Computed properties of Hf2ZrMoO8 (P2)

Hf2ZrMoO8 was derived from Hf2ZrTiO8 (P2; itself made from TiO2 by substitution) by replacing Ti by Mo.

How was it computed?
The geometry is from PBE (Quantum ESPRESSO, 45 Ry cutoff) under symmetry constraints. Values from the machine-learned potential PET-OMat-S follow a separate relaxation.

Computing times, on virtual CPUs of a shared server
Method | k-points | One run
PBE (Quantum ESPRESSO) | 6×5×6 | 2 min on 16 CPUs
r2SCAN (VASP) | 6×5×6 | not given
PET-OMat-S | n/a | under 1 s on 1 CPU
One run is the wall time to compute the 12-atom cell from scratch, at fixed geometry with those k-points, plus any analysis of its bands, orbitals and charges, which differs between methods.

PBE often misses the gap of magnetic compounds like this one. The spins were started parallel, and another order may lie lower.

What does the calculation predict?
Property | PBE | PET-OMat-S
Formation energy (eV/atom) | −2.992 | n/a
Spin moment per atom (μB) | 0.17 | n/a
Volume per atom (Å³) | 14.00 | 14.11
Bulk modulus (GPa) | n/a | 166

It has no band gap in PBE, and the states at the Fermi level are mainly Mo d and O p.

What is known of its stability?
At 0 K, PET-OMat-S finds no imaginary vibration at the zone centre.

Where are the atoms?
The crystal is monoclinic (P2). Its primitive cell in extended XYZ format, in Å:
12
Lattice="5.678 0 -0.0028 0 5.6803 0 -2.8418 0 5.2102" pbc="T T T"
O 1.404 1.439 4.762
O 0.001 0.008 2.108
O 1.432 1.439 0.445
O 2.835 0.008 3.1
O -1.409 4.24 4.779
O 2.833 2.837 2.086
O 4.246 4.24 0.428
O 0.003 2.837 3.122
Mo 2.839 2.835 -0.001
Zr -1.421 4.248 2.605
Hf 0 5.679 0
Hf 1.418 1.432 2.604